Relaxed structures: InAl2As2Sb

In InAl2As2Sb, one In atom in 8 (next to 1 As and 3 Sb) was replaced by Zn or Sn. All runs used one cell of 48 atoms, in which the atoms and the lattice relaxed.

InAl2As2Sb (P3m1), relaxed in r2SCAN:
{"group": "P3m1", "cell": {"a": 4.202, "c": 20.935}, "sites": [["Al", "1a", 0, 0, 0.183], ["Al", "1a", 0, 0, 0.4905], ["Al", "1c", "2/3", "1/3", 0.3368], ["Al", "1c", "2/3", "1/3", 0.6436], ["As", "1a", 0, 0, 0.3011], ["As", "1a", 0, 0, 0.609], ["As", "1c", "2/3", "1/3", 0.1476], ["As", "1c", "2/3", "1/3", 0.4549], ["In", "1a", 0, 0, 0.8298], ["In", "1c", "2/3", "1/3", 0.0218], ["Sb", "1a", 0, 0, 0.9629], ["Sb", "1c", "2/3", "1/3", 0.771]]}

InAl2As2Sb (P3m1), relaxed in PBEsol:
{"group": "P3m1", "cell": {"a": 4.193, "c": 20.873}, "sites": [["Al", "1b", "1/3", "2/3", 0.5099], ["Al", "1b", "1/3", "2/3", 0.8172], ["Al", "1c", "2/3", "1/3", 0.3571], ["Al", "1c", "2/3", "1/3", 0.6634], ["As", "1b", "1/3", "2/3", 0.391], ["As", "1b", "1/3", "2/3", 0.6987], ["As", "1c", "2/3", "1/3", 0.5449], ["As", "1c", "2/3", "1/3", 0.8521], ["In", "1b", "1/3", "2/3", 0.17], ["In", "1c", "2/3", "1/3", 0.9776], ["Sb", "1b", "1/3", "2/3", 0.037], ["Sb", "1c", "2/3", "1/3", 0.2291]]}

InAl2As2Sb (P3m1), relaxed in r2SCAN+D4:
{"group": "P3m1", "cell": {"a": 4.187, "c": 20.86}, "sites": [["Al", "1a", 0, 0, 0.5096], ["Al", "1a", 0, 0, 0.817], ["Al", "1c", "2/3", "1/3", 0.3565], ["Al", "1c", "2/3", "1/3", 0.6633], ["As", "1a", 0, 0, 0.3911], ["As", "1a", 0, 0, 0.6988], ["As", "1c", "2/3", "1/3", 0.545], ["As", "1c", "2/3", "1/3", 0.8522], ["In", "1a", 0, 0, 0.1701], ["In", "1c", "2/3", "1/3", 0.978], ["Sb", "1a", 0, 0, 0.0371], ["Sb", "1c", "2/3", "1/3", 0.2292]]}

InAl2As2Sb (P3m1), relaxed in HSE06:
{"group": "P3m1", "cell": {"a": 4.201, "c": 20.932}, "sites": [["Al", "1b", "1/3", "2/3", 0.5088], ["Al", "1b", "1/3", "2/3", 0.818], ["Al", "1c", "2/3", "1/3", 0.3549], ["Al", "1c", "2/3", "1/3", 0.6633], ["As", "1b", "1/3", "2/3", 0.3905], ["As", "1b", "1/3", "2/3", 0.6995], ["As", "1c", "2/3", "1/3", 0.545], ["As", "1c", "2/3", "1/3", 0.8533], ["In", "1b", "1/3", "2/3", 0.1702], ["In", "1c", "2/3", "1/3", 0.9793], ["Sb", "1b", "1/3", "2/3", 0.0371], ["Sb", "1c", "2/3", "1/3", 0.2282]]}

InAl2As2Sb (P3m1), relaxed in r2SCAN0:
{"group": "P3m1", "cell": {"a": 4.178, "c": 20.843}, "sites": [["Al", "1b", "1/3", "2/3", 0.5087], ["Al", "1b", "1/3", "2/3", 0.8181], ["Al", "1c", "2/3", "1/3", 0.3547], ["Al", "1c", "2/3", "1/3", 0.6633], ["As", "1b", "1/3", "2/3", 0.3904], ["As", "1b", "1/3", "2/3", 0.6997], ["As", "1c", "2/3", "1/3", 0.5451], ["As", "1c", "2/3", "1/3", 0.8536], ["In", "1b", "1/3", "2/3", 0.1699], ["In", "1c", "2/3", "1/3", 0.9793], ["Sb", "1b", "1/3", "2/3", 0.0371], ["Sb", "1c", "2/3", "1/3", 0.228]]}

Zn substituting for In (next to 1 As and 3 Sb) in InAl2As2Sb (P3m1), 1 in 8, spin-polarized, relaxed in r2SCAN:
{"group": "P3m1", "cell": {"a": 8.335, "c": 20.95}, "sites": [["Al", "1a", 0, 0, 0.3361], ["Al", "1a", 0, 0, 0.6442], ["Al", "1c", "2/3", "1/3", 0.1807], ["Al", "1c", "2/3", "1/3", 0.4908], ["Al", "3d", 0.0004, 0.5002, 0.6449], ["Al", "3d", 0.165, 0.3299, 0.1811], ["Al", "3d", 0.1668, 0.3335, 0.4905], ["Al", "3d", 0.5, 0, 0.3358], ["As", "1a", 0, 0, 0.1429], ["As", "1a", 0, 0, 0.4543], ["As", "1c", "2/3", "1/3", 0.2992], ["As", "1c", "2/3", "1/3", 0.6093], ["As", "3d", 0.0008, 0.5004, 0.1461], ["As", "3d", 0.1665, 0.3331, 0.2995], ["As", "3d", 0.1668, 0.3336, 0.6088], ["As", "3d", 0.5001, 0.0002, 0.4541], ["In", "1c", "2/3", "1/3", 0.8312], ["In", "3d", 0.0079, 0.5039, 0.0203], ["In", "3d", 0.1658, 0.3317, 0.8337], ["Sb", "1a", 0, 0, 0.7708], ["Sb", "1c", "2/3", "1/3", 0.9632], ["Sb", "3d", 0.0023, 0.5012, 0.7721], ["Sb", "3d", 0.1543, 0.3085, 0.9656], ["Zn", "1a", 0, 0, 0.0274]]}

Zn substituting for In (next to 1 As and 3 Sb) in InAl2As2Sb (P3m1), 1 in 8, spin-polarized, relaxed in PBEsol:
{"group": "P3m1", "cell": {"a": 8.319, "c": 20.856}, "sites": [["Al", "1a", 0, 0, 0.336], ["Al", "1a", 0, 0, 0.643], ["Al", "1c", "2/3", "1/3", 0.1804], ["Al", "1c", "2/3", "1/3", 0.4907], ["Al", "3d", 0.0004, 0.5002, 0.6445], ["Al", "3d", 0.1653, 0.3306, 0.1813], ["Al", "3d", 0.1669, 0.3337, 0.4901], ["Al", "3d", 0.5001, 0.0002, 0.3356], ["As", "1a", 0, 0, 0.1438], ["As", "1a", 0, 0, 0.4546], ["As", "1c", "2/3", "1/3", 0.2992], ["As", "1c", "2/3", "1/3", 0.6096], ["As", "3d", 0.001, 0.5005, 0.1459], ["As", "3d", 0.1666, 0.3332, 0.2999], ["As", "3d", 0.1669, 0.3339, 0.609], ["As", "3d", 0.5002, 0.0005, 0.4543], ["In", "1c", "2/3", "1/3", 0.8317], ["In", "3d", 0.0098, 0.5049, 0.02], ["In", "3d", 0.1654, 0.3307, 0.8337], ["Sb", "1a", 0, 0, 0.77], ["Sb", "1c", "2/3", "1/3", 0.9637], ["Sb", "3d", 0.0023, 0.5012, 0.7723], ["Sb", "3d", 0.1526, 0.3052, 0.9655], ["Zn", "1a", 0, 0, 0.029]]}

Zn substituting for In (next to 1 As and 3 Sb) in InAl2As2Sb (P3m1), 1 in 8, spin-polarized, relaxed in r2SCAN+D4:
{"group": "P3m1", "cell": {"a": 8.304, "c": 20.886}, "sites": [["Al", "1a", 0, 0, 0.3361], ["Al", "1a", 0, 0, 0.644], ["Al", "1c", "2/3", "1/3", 0.1808], ["Al", "1c", "2/3", "1/3", 0.4908], ["Al", "3d", 0.0004, 0.5002, 0.6448], ["Al", "3d", 0.165, 0.33, 0.1812], ["Al", "3d", 0.1668, 0.3335, 0.4904], ["Al", "3d", 0.5, 0.0001, 0.3358], ["As", "1a", 0, 0, 0.1431], ["As", "1a", 0, 0, 0.4543], ["As", "1c", "2/3", "1/3", 0.2992], ["As", "1c", "2/3", "1/3", 0.6093], ["As", "3d", 0.0008, 0.5004, 0.1462], ["As", "3d", 0.1665, 0.3331, 0.2996], ["As", "3d", 0.1668, 0.3336, 0.6088], ["As", "3d", 0.5001, 0.0003, 0.4541], ["In", "1c", "2/3", "1/3", 0.8314], ["In", "3d", 0.0082, 0.5041, 0.0205], ["In", "3d", 0.1659, 0.3317, 0.8338], ["Sb", "1a", 0, 0, 0.7706], ["Sb", "1c", "2/3", "1/3", 0.9633], ["Sb", "3d", 0.0022, 0.5011, 0.7719], ["Sb", "3d", 0.1541, 0.3081, 0.9655], ["Zn", "1a", 0, 0, 0.0277]]}
